Relaxed structures: Au2Al

In Au2Al, one Al atom in 9 was replaced by Li, Fe or As. All runs used one cell of 27 atoms, in which the atoms and the lattice relaxed.

Au2Al (I4/mmm), relaxed in vdW-DF3-opt1 (Quantum ESPRESSO):
{"group": "I4/mmm", "cell": {"a": 3.334, "c": 8.833}, "sites": [["Al", "2a", 0, 0, 0], ["Au", "4e", 0, 0, 0.344]]}

Au2Al (I4/mmm), relaxed in r2SCAN+rVV10 (our DFT code):
{"group": "I4/mmm", "cell": {"a": 3.322, "c": 8.794}, "sites": [["Al", "2a", 0, 0, 0], ["Au", "4e", 0, 0, 0.3439]]}

Li substituting for Al in Au2Al (I4/mmm), 1 in 9, relaxed in r2SCAN (our DFT code):
{"group": "I4/mmm", "cell": {"a": 9.86, "c": 9.052}, "sites": [["Al", "8h", 0.1669, 0.1669, 0.5], ["Al", "8i", 0, 0.3267, 0], ["Au", "4e", 0, 0, 0.3455], ["Au", "16m", 0.1666, 0.1666, 0.1545], ["Au", "16n", 0, 0.3347, 0.3469], ["Li", "2a", 0, 0, 0]]}

Li substituting for Al in Au2Al (I4/mmm), 1 in 9, relaxed in PBEsol (our DFT code):
{"group": "I4/mmm", "cell": {"a": 9.824, "c": 8.973}, "sites": [["Al", "8h", 0.1671, 0.1671, 0.5], ["Al", "8i", 0, 0.3267, 0], ["Au", "4e", 0, 0, 0.3451], ["Au", "16m", 0.1664, 0.1664, 0.1554], ["Au", "16n", 0, 0.3348, 0.3462], ["Li", "2a", 0, 0, 0]]}

Li substituting for Al in Au2Al (I4/mmm), 1 in 9, relaxed in r2SCAN+rVV10 (our DFT code):
{"group": "I4/mmm", "cell": {"a": 9.813, "c": 9.019}, "sites": [["Al", "8h", 0.1671, 0.1671, 0.5], ["Al", "8i", 0, 0.327, 0], ["Au", "4e", 0, 0, 0.3455], ["Au", "16m", 0.1663, 0.1663, 0.1547], ["Au", "16n", 0, 0.3347, 0.3466], ["Li", "2a", 0, 0, 0]]}

Li substituting for Al in Au2Al (I4/mmm), 1 in 9, relaxed in HSE06 (our DFT code):
{"group": "I4/mmm", "cell": {"a": 9.839, "c": 9.099}, "sites": [["Al", "8h", 0.167, 0.167, 0.5], ["Al", "8i", 0, 0.3267, 0], ["Au", "4e", 0, 0, 0.3461], ["Au", "16m", 0.1666, 0.1666, 0.1544], ["Au", "16n", 0, 0.3347, 0.347], ["Li", "2a", 0, 0, 0]]}

Fe substituting for Al in Au2Al (I4/mmm), 1 in 9, spin-polarized, relaxed in r2SCAN (our DFT code):
{"group": "I4/mmm", "cell": {"a": 9.956, "c": 8.899}, "sites": [["Al", "8h", 0.1666, 0.1666, 0.5], ["Al", "8i", 0, 0.3294, 0], ["Au", "4e", 0, 0, 0.3444], ["Au", "16m", 0.1668, 0.1668, 0.1563], ["Au", "16n", 0, 0.3346, 0.3453], ["Fe", "2a", 0, 0, 0]]}

Fe substituting for Al in Au2Al (I4/mmm), 1 in 9, spin-polarized, relaxed in PBEsol (our DFT code):
{"group": "I4/mmm", "cell": {"a": 9.924, "c": 8.806}, "sites": [["Al", "8h", 0.1667, 0.1667, 0.5], ["Al", "8i", 0, 0.3287, 0], ["Au", "4e", 0, 0, 0.3433], ["Au", "16m", 0.1665, 0.1665, 0.1573], ["Au", "16n", 0, 0.3348, 0.3446], ["Fe", "2a", 0, 0, 0]]}

Fe substituting for Al in Au2Al (I4/mmm), 1 in 9, spin-polarized, relaxed in r2SCAN+rVV10 (our DFT code):
{"group": "I4/mmm", "cell": {"a": 9.913, "c": 8.862}, "sites": [["Al", "8h", 0.1666, 0.1666, 0.5], ["Al", "8i", 0, 0.3296, 0], ["Au", "4e", 0, 0, 0.3441], ["Au", "16m", 0.1667, 0.1667, 0.1565], ["Au", "16n", 0, 0.3345, 0.3451], ["Fe", "2a", 0, 0, 0]]}

Fe substituting for Al in Au2Al (I4/mmm), 1 in 9, spin-polarized, relaxed in HSE06 (our DFT code):
{"group": "I4/mmm", "cell": {"a": 9.931, "c": 8.962}, "sites": [["Al", "8h", 0.1665, 0.1665, 0.5], ["Al", "8i", 0, 0.3287, 0], ["Au", "4e", 0, 0, 0.3449], ["Au", "16m", 0.1671, 0.1671, 0.1561], ["Au", "16n", 0, 0.3347, 0.3458], ["Fe", "2a", 0, 0, 0]]}

As substituting for Al in Au2Al (I4/mmm), 1 in 9, relaxed in r2SCAN (our DFT code):
{"group": "I4/mmm", "cell": {"a": 10.158, "c": 8.705}, "sites": [["Al", "8h", 0.1653, 0.1653, 0.5], ["Al", "8i", 0, 0.3363, 0], ["As", "2a", 0, 0, 0], ["Au", "4e", 0, 0, 0.3419], ["Au", "16m", 0.1707, 0.1707, 0.1577], ["Au", "16n", 0, 0.3321, 0.3419]]}

As substituting for Al in Au2Al (I4/mmm), 1 in 9, relaxed in PBEsol (our DFT code):
{"group": "I4/mmm", "cell": {"a": 10.093, "c": 8.665}, "sites": [["Al", "8h", 0.1654, 0.1654, 0.5], ["Al", "8i", 0, 0.3348, 0], ["As", "2a", 0, 0, 0], ["Au", "4e", 0, 0, 0.3413], ["Au", "16m", 0.1702, 0.1702, 0.1584], ["Au", "16n", 0, 0.3326, 0.3416]]}

As substituting for Al in Au2Al (I4/mmm), 1 in 9, relaxed in vdW-DF3-opt1 (Quantum ESPRESSO):
{"group": "I4/mmm", "cell": {"a": 10.136, "c": 8.726}, "sites": [["Al", "8h", 0.1652, 0.1652, 0.5], ["Al", "8i", 0, 0.3347, 0], ["As", "2a", 0, 0, 0], ["Au", "4e", 0, 0, 0.3417], ["Au", "16m", 0.1706, 0.1706, 0.158], ["Au", "16n", 0, 0.3326, 0.3422]]}

As substituting for Al in Au2Al (I4/mmm), 1 in 9, relaxed in r2SCAN+rVV10 (our DFT code):
{"group": "I4/mmm", "cell": {"a": 10.1, "c": 8.689}, "sites": [["Al", "8h", 0.1652, 0.1652, 0.5], ["Al", "8i", 0, 0.3361, 0], ["As", "2a", 0, 0, 0], ["Au", "4e", 0, 0, 0.3417], ["Au", "16m", 0.1706, 0.1706, 0.1577], ["Au", "16n", 0, 0.3322, 0.3418]]}

As substituting for Al in Au2Al (I4/mmm), 1 in 9, relaxed in HSE06 (our DFT code):
{"group": "I4/mmm", "cell": {"a": 10.094, "c": 8.811}, "sites": [["Al", "8h", 0.1652, 0.1652, 0.5], ["Al", "8i", 0, 0.335, 0], ["As", "2a", 0, 0, 0], ["Au", "4e", 0, 0, 0.3423], ["Au", "16m", 0.1708, 0.1708, 0.1569], ["Au", "16n", 0, 0.3325, 0.343]]}
